Relaxed structures: TiMoGeC3

Biaxial strain was applied to TiMoGeC3 in the (0001) plane. Positive strain is tensile. Indices refer to the conventional cell of the ordered crystal (P3m1). The atoms and the rest of the lattice relaxed, so that the only stress is the imposed one.

TiMoGeC3 (P3m1), relaxed in PBEsol:
{"group": "P3m1", "cell": {"a": 3.335, "c": 15.535}, "sites": [["C", "1a", 0, 0, 0.2134], ["C", "1a", 0, 0, 0.5334], ["C", "1b", "1/3", "2/3", 0.3579], ["C", "1b", "1/3", "2/3", 0.8758], ["C", "1c", "2/3", "1/3", 0.041], ["C", "1c", "2/3", "1/3", 0.7049], ["Ge", "1a", 0, 0, 0.668], ["Ge", "1b", "1/3", "2/3", 0.0038], ["Mo", "1a", 0, 0, 0.3456], ["Mo", "1b", "1/3", "2/3", 0.4877], ["Ti", "1c", "2/3", "1/3", 0.1754], ["Ti", "1c", "2/3", "1/3", 0.8393]]}

TiMoGeC3 (P3m1), relaxed in HISS:
{"group": "P3m1", "cell": {"a": 3.325, "c": 15.442}, "sites": [["C", "1a", 0, 0, 0.215], ["C", "1a", 0, 0, 0.5318], ["C", "1b", "1/3", "2/3", 0.3559], ["C", "1b", "1/3", "2/3", 0.8755], ["C", "1c", "2/3", "1/3", 0.041], ["C", "1c", "2/3", "1/3", 0.7037], ["Ge", "1a", 0, 0, 0.6666], ["Ge", "1b", "1/3", "2/3", 0.0034], ["Mo", "1a", 0, 0, 0.3512], ["Mo", "1b", "1/3", "2/3", 0.4876], ["Ti", "1c", "2/3", "1/3", 0.1759], ["Ti", "1c", "2/3", "1/3", 0.8386]]}

TiMoGeC3 (P3m1), -1.6% biaxial strain in the (0001) plane, relaxed in r2SCAN:
{"group": "P3m1", "cell": {"a": 3.291, "c": 15.912}, "sites": [["C", "1a", 0, 0, 0.2131], ["C", "1a", 0, 0, 0.5377], ["C", "1b", "1/3", "2/3", 0.3621], ["C", "1b", "1/3", "2/3", 0.8768], ["C", "1c", "2/3", "1/3", 0.0399], ["C", "1c", "2/3", "1/3", 0.7052], ["Ge", "1a", 0, 0, 0.6681], ["Ge", "1b", "1/3", "2/3", 0.0022], ["Mo", "1a", 0, 0, 0.3423], ["Mo", "1b", "1/3", "2/3", 0.4889], ["Ti", "1c", "2/3", "1/3", 0.1723], ["Ti", "1c", "2/3", "1/3", 0.8375]]}

TiMoGeC3 (P3m1), -1.6% biaxial strain in the (0001) plane, relaxed in PBEsol:
{"group": "P3m1", "cell": {"a": 3.281, "c": 15.805}, "sites": [["C", "1a", 0, 0, 0.2133], ["C", "1a", 0, 0, 0.5369], ["C", "1b", "1/3", "2/3", 0.361], ["C", "1b", "1/3", "2/3", 0.8767], ["C", "1c", "2/3", "1/3", 0.0405], ["C", "1c", "2/3", "1/3", 0.7053], ["Ge", "1a", 0, 0, 0.6685], ["Ge", "1b", "1/3", "2/3", 0.003], ["Mo", "1a", 0, 0, 0.3422], ["Mo", "1b", "1/3", "2/3", 0.488], ["Ti", "1c", "2/3", "1/3", 0.173], ["Ti", "1c", "2/3", "1/3", 0.8379]]}

TiMoGeC3 (P3m1), -1.6% biaxial strain in the (0001) plane, relaxed in HSE06:
{"group": "P3m1", "cell": {"a": 3.286, "c": 15.724}, "sites": [["C", "1a", 0, 0, 0.215], ["C", "1a", 0, 0, 0.5343], ["C", "1b", "1/3", "2/3", 0.358], ["C", "1b", "1/3", "2/3", 0.8765], ["C", "1c", "2/3", "1/3", 0.0414], ["C", "1c", "2/3", "1/3", 0.7042], ["Ge", "1a", 0, 0, 0.6668], ["Ge", "1b", "1/3", "2/3", 0.0033], ["Mo", "1a", 0, 0, 0.3474], ["Mo", "1b", "1/3", "2/3", 0.4873], ["Ti", "1c", "2/3", "1/3", 0.1745], ["Ti", "1c", "2/3", "1/3", 0.8374]]}

TiMoGeC3 (P3m1), -1.6% biaxial strain in the (0001) plane, relaxed in HISS:
{"group": "P3m1", "cell": {"a": 3.272, "c": 15.637}, "sites": [["C", "1a", 0, 0, 0.2155], ["C", "1a", 0, 0, 0.534], ["C", "1b", "1/3", "2/3", 0.3566], ["C", "1b", "1/3", "2/3", 0.8766], ["C", "1c", "2/3", "1/3", 0.0411], ["C", "1c", "2/3", "1/3", 0.7037], ["Ge", "1a", 0, 0, 0.6665], ["Ge", "1b", "1/3", "2/3", 0.0032], ["Mo", "1a", 0, 0, 0.3496], ["Mo", "1b", "1/3", "2/3", 0.4873], ["Ti", "1c", "2/3", "1/3", 0.1747], ["Ti", "1c", "2/3", "1/3", 0.8374]]}

TiMoGeC3 (P3m1), -0.8% biaxial strain in the (0001) plane, relaxed in r2SCAN:
{"group": "P3m1", "cell": {"a": 3.318, "c": 15.78}, "sites": [["C", "1a", 0, 0, 0.2134], ["C", "1a", 0, 0, 0.5359], ["C", "1b", "1/3", "2/3", 0.3604], ["C", "1b", "1/3", "2/3", 0.8764], ["C", "1c", "2/3", "1/3", 0.0402], ["C", "1c", "2/3", "1/3", 0.7049], ["Ge", "1a", 0, 0, 0.6678], ["Ge", "1b", "1/3", "2/3", 0.0026], ["Mo", "1a", 0, 0, 0.3443], ["Mo", "1b", "1/3", "2/3", 0.4886], ["Ti", "1c", "2/3", "1/3", 0.1735], ["Ti", "1c", "2/3", "1/3", 0.8381]]}

TiMoGeC3 (P3m1), -0.8% biaxial strain in the (0001) plane, relaxed in PBEsol:
{"group": "P3m1", "cell": {"a": 3.308, "c": 15.663}, "sites": [["C", "1a", 0, 0, 0.2135], ["C", "1a", 0, 0, 0.5349], ["C", "1b", "1/3", "2/3", 0.3592], ["C", "1b", "1/3", "2/3", 0.8763], ["C", "1c", "2/3", "1/3", 0.0408], ["C", "1c", "2/3", "1/3", 0.705], ["Ge", "1a", 0, 0, 0.6681], ["Ge", "1b", "1/3", "2/3", 0.0034], ["Mo", "1a", 0, 0, 0.3443], ["Mo", "1b", "1/3", "2/3", 0.4878], ["Ti", "1c", "2/3", "1/3", 0.1743], ["Ti", "1c", "2/3", "1/3", 0.8385]]}

TiMoGeC3 (P3m1), -0.8% biaxial strain in the (0001) plane, relaxed in HSE06:
{"group": "P3m1", "cell": {"a": 3.313, "c": 15.61}, "sites": [["C", "1a", 0, 0, 0.215], ["C", "1a", 0, 0, 0.5328], ["C", "1b", "1/3", "2/3", 0.3567], ["C", "1b", "1/3", "2/3", 0.876], ["C", "1c", "2/3", "1/3", 0.0415], ["C", "1c", "2/3", "1/3", 0.7041], ["Ge", "1a", 0, 0, 0.6667], ["Ge", "1b", "1/3", "2/3", 0.0036], ["Mo", "1a", 0, 0, 0.349], ["Mo", "1b", "1/3", "2/3", 0.4872], ["Ti", "1c", "2/3", "1/3", 0.1754], ["Ti", "1c", "2/3", "1/3", 0.8381]]}

TiMoGeC3 (P3m1), -0.8% biaxial strain in the (0001) plane, relaxed in HISS:
{"group": "P3m1", "cell": {"a": 3.298, "c": 15.537}, "sites": [["C", "1a", 0, 0, 0.2153], ["C", "1a", 0, 0, 0.5329], ["C", "1b", "1/3", "2/3", 0.3561], ["C", "1b", "1/3", "2/3", 0.876], ["C", "1c", "2/3", "1/3", 0.0411], ["C", "1c", "2/3", "1/3", 0.7037], ["Ge", "1a", 0, 0, 0.6666], ["Ge", "1b", "1/3", "2/3", 0.0033], ["Mo", "1a", 0, 0, 0.3506], ["Mo", "1b", "1/3", "2/3", 0.4874], ["Ti", "1c", "2/3", "1/3", 0.1753], ["Ti", "1c", "2/3", "1/3", 0.838]]}

TiMoGeC3 (P3m1), +0.8% biaxial strain in the (0001) plane, relaxed in r2SCAN:
{"group": "P3m1", "cell": {"a": 3.372, "c": 15.55}, "sites": [["C", "1a", 0, 0, 0.2134], ["C", "1a", 0, 0, 0.5331], ["C", "1b", "1/3", "2/3", 0.3583], ["C", "1b", "1/3", "2/3", 0.8754], ["C", "1c", "2/3", "1/3", 0.0405], ["C", "1c", "2/3", "1/3", 0.7048], ["Ge", "1a", 0, 0, 0.6675], ["Ge", "1b", "1/3", "2/3", 0.0031], ["Mo", "1a", 0, 0, 0.3468], ["Mo", "1b", "1/3", "2/3", 0.4885], ["Ti", "1c", "2/3", "1/3", 0.1754], ["Ti", "1c", "2/3", "1/3", 0.8395]]}

TiMoGeC3 (P3m1), +0.8% biaxial strain in the (0001) plane, relaxed in PBEsol:
{"group": "P3m1", "cell": {"a": 3.361, "c": 15.413}, "sites": [["C", "1a", 0, 0, 0.2131], ["C", "1a", 0, 0, 0.532], ["C", "1b", "1/3", "2/3", 0.3569], ["C", "1b", "1/3", "2/3", 0.8753], ["C", "1c", "2/3", "1/3", 0.041], ["C", "1c", "2/3", "1/3", 0.7049], ["Ge", "1a", 0, 0, 0.668], ["Ge", "1b", "1/3", "2/3", 0.0041], ["Mo", "1a", 0, 0, 0.3466], ["Mo", "1b", "1/3", "2/3", 0.4877], ["Ti", "1c", "2/3", "1/3", 0.1763], ["Ti", "1c", "2/3", "1/3", 0.8402]]}

TiMoGeC3 (P3m1), +0.8% biaxial strain in the (0001) plane, relaxed in HSE06:
{"group": "P3m1", "cell": {"a": 3.367, "c": 15.401}, "sites": [["C", "1a", 0, 0, 0.2145], ["C", "1a", 0, 0, 0.5305], ["C", "1b", "1/3", "2/3", 0.3558], ["C", "1b", "1/3", "2/3", 0.8748], ["C", "1c", "2/3", "1/3", 0.0413], ["C", "1c", "2/3", "1/3", 0.7041], ["Ge", "1a", 0, 0, 0.6668], ["Ge", "1b", "1/3", "2/3", 0.0038], ["Mo", "1a", 0, 0, 0.3508], ["Mo", "1b", "1/3", "2/3", 0.4876], ["Ti", "1c", "2/3", "1/3", 0.1767], ["Ti", "1c", "2/3", "1/3", 0.8395]]}

TiMoGeC3 (P3m1), +0.8% biaxial strain in the (0001) plane, relaxed in HISS:
{"group": "P3m1", "cell": {"a": 3.352, "c": 15.339}, "sites": [["C", "1a", 0, 0, 0.2145], ["C", "1a", 0, 0, 0.5308], ["C", "1b", "1/3", "2/3", 0.3557], ["C", "1b", "1/3", "2/3", 0.8749], ["C", "1c", "2/3", "1/3", 0.0408], ["C", "1c", "2/3", "1/3", 0.7037], ["Ge", "1a", 0, 0, 0.6667], ["Ge", "1b", "1/3", "2/3", 0.0036], ["Mo", "1a", 0, 0, 0.3516], ["Mo", "1b", "1/3", "2/3", 0.4879], ["Ti", "1c", "2/3", "1/3", 0.1765], ["Ti", "1c", "2/3", "1/3", 0.8394]]}

TiMoGeC3 (P3m1), +1.6% biaxial strain in the (0001) plane, relaxed in r2SCAN:
{"group": "P3m1", "cell": {"a": 3.399, "c": 15.438}, "sites": [["C", "1a", 0, 0, 0.2132], ["C", "1a", 0, 0, 0.5317], ["C", "1b", "1/3", "2/3", 0.3575], ["C", "1b", "1/3", "2/3", 0.8749], ["C", "1c", "2/3", "1/3", 0.0406], ["C", "1c", "2/3", "1/3", 0.7047], ["Ge", "1a", 0, 0, 0.6673], ["Ge", "1b", "1/3", "2/3", 0.0033], ["Mo", "1a", 0, 0, 0.3479], ["Mo", "1b", "1/3", "2/3", 0.4886], ["Ti", "1c", "2/3", "1/3", 0.1762], ["Ti", "1c", "2/3", "1/3", 0.8402]]}

TiMoGeC3 (P3m1), +1.6% biaxial strain in the (0001) plane, relaxed in PBEsol:
{"group": "P3m1", "cell": {"a": 3.388, "c": 15.29}, "sites": [["C", "1a", 0, 0, 0.2128], ["C", "1a", 0, 0, 0.5306], ["C", "1b", "1/3", "2/3", 0.356], ["C", "1b", "1/3", "2/3", 0.8747], ["C", "1c", "2/3", "1/3", 0.0411], ["C", "1c", "2/3", "1/3", 0.7049], ["Ge", "1a", 0, 0, 0.6679], ["Ge", "1b", "1/3", "2/3", 0.0045], ["Mo", "1a", 0, 0, 0.3476], ["Mo", "1b", "1/3", "2/3", 0.4878], ["Ti", "1c", "2/3", "1/3", 0.1773], ["Ti", "1c", "2/3", "1/3", 0.8411]]}

TiMoGeC3 (P3m1), +1.6% biaxial strain in the (0001) plane, relaxed in HSE06:
{"group": "P3m1", "cell": {"a": 3.393, "c": 15.284}, "sites": [["C", "1a", 0, 0, 0.2141], ["C", "1a", 0, 0, 0.5291], ["C", "1b", "1/3", "2/3", 0.3554], ["C", "1b", "1/3", "2/3", 0.8742], ["C", "1c", "2/3", "1/3", 0.0412], ["C", "1c", "2/3", "1/3", 0.7039], ["Ge", "1a", 0, 0, 0.6667], ["Ge", "1b", "1/3", "2/3", 0.0041], ["Mo", "1a", 0, 0, 0.3515], ["Mo", "1b", "1/3", "2/3", 0.4878], ["Ti", "1c", "2/3", "1/3", 0.1777], ["Ti", "1c", "2/3", "1/3", 0.8404]]}

TiMoGeC3 (P3m1), +1.6% biaxial strain in the (0001) plane, relaxed in HISS:
{"group": "P3m1", "cell": {"a": 3.378, "c": 15.223}, "sites": [["C", "1a", 0, 0, 0.2141], ["C", "1a", 0, 0, 0.5294], ["C", "1b", "1/3", "2/3", 0.3555], ["C", "1b", "1/3", "2/3", 0.8742], ["C", "1c", "2/3", "1/3", 0.0407], ["C", "1c", "2/3", "1/3", 0.7036], ["Ge", "1a", 0, 0, 0.6667], ["Ge", "1b", "1/3", "2/3", 0.0038], ["Mo", "1a", 0, 0, 0.3523], ["Mo", "1b", "1/3", "2/3", 0.4882], ["Ti", "1c", "2/3", "1/3", 0.1774], ["Ti", "1c", "2/3", "1/3", 0.8404]]}

TiMoGeC3 (P3m1), +1.6% biaxial strain in the (0001) plane, other dimensions held, relaxed in r2SCAN:
{"group": "P3m1", "cell": {"a": 3.399, "c": 15.662}, "sites": [["C", "1a", 0, 0, 0.2139], ["C", "1a", 0, 0, 0.5319], ["C", "1b", "1/3", "2/3", 0.3586], ["C", "1b", "1/3", "2/3", 0.8755], ["C", "1c", "2/3", "1/3", 0.0411], ["C", "1c", "2/3", "1/3", 0.7047], ["Ge", "1a", 0, 0, 0.6669], ["Ge", "1b", "1/3", "2/3", 0.0031], ["Mo", "1a", 0, 0, 0.3471], ["Mo", "1b", "1/3", "2/3", 0.4881], ["Ti", "1c", "2/3", "1/3", 0.1759], ["Ti", "1c", "2/3", "1/3", 0.8394]]}

TiMoGeC3 (P3m1), +1.6% biaxial strain in the (0001) plane, other dimensions held, relaxed in PBEsol:
{"group": "P3m1", "cell": {"a": 3.388, "c": 15.535}, "sites": [["C", "1a", 0, 0, 0.2138], ["C", "1a", 0, 0, 0.5308], ["C", "1b", "1/3", "2/3", 0.3573], ["C", "1b", "1/3", "2/3", 0.8753], ["C", "1c", "2/3", "1/3", 0.0417], ["C", "1c", "2/3", "1/3", 0.7048], ["Ge", "1a", 0, 0, 0.6674], ["Ge", "1b", "1/3", "2/3", 0.0042], ["Mo", "1a", 0, 0, 0.3468], ["Mo", "1b", "1/3", "2/3", 0.4873], ["Ti", "1c", "2/3", "1/3", 0.1769], ["Ti", "1c", "2/3", "1/3", 0.84]]}

TiMoGeC3 (P3m1), +1.6% biaxial strain in the (0001) plane, other dimensions held, relaxed in HSE06:
{"group": "P3m1", "cell": {"a": 3.393, "c": 15.504}, "sites": [["C", "1a", 0, 0, 0.215], ["C", "1a", 0, 0, 0.5293], ["C", "1b", "1/3", "2/3", 0.3563], ["C", "1b", "1/3", "2/3", 0.8748], ["C", "1c", "2/3", "1/3", 0.0418], ["C", "1c", "2/3", "1/3", 0.7039], ["Ge", "1a", 0, 0, 0.6662], ["Ge", "1b", "1/3", "2/3", 0.0039], ["Mo", "1a", 0, 0, 0.351], ["Mo", "1b", "1/3", "2/3", 0.4872], ["Ti", "1c", "2/3", "1/3", 0.1772], ["Ti", "1c", "2/3", "1/3", 0.8394]]}

TiMoGeC3 (P3m1), +1.6% biaxial strain in the (0001) plane, other dimensions held, relaxed in HISS:
{"group": "P3m1", "cell": {"a": 3.378, "c": 15.44}, "sites": [["C", "1a", 0, 0, 0.215], ["C", "1a", 0, 0, 0.5297], ["C", "1b", "1/3", "2/3", 0.3563], ["C", "1b", "1/3", "2/3", 0.8749], ["C", "1c", "2/3", "1/3", 0.0413], ["C", "1c", "2/3", "1/3", 0.7036], ["Ge", "1a", 0, 0, 0.6662], ["Ge", "1b", "1/3", "2/3", 0.0036], ["Mo", "1a", 0, 0, 0.3518], ["Mo", "1b", "1/3", "2/3", 0.4876], ["Ti", "1c", "2/3", "1/3", 0.1769], ["Ti", "1c", "2/3", "1/3", 0.8393]]}
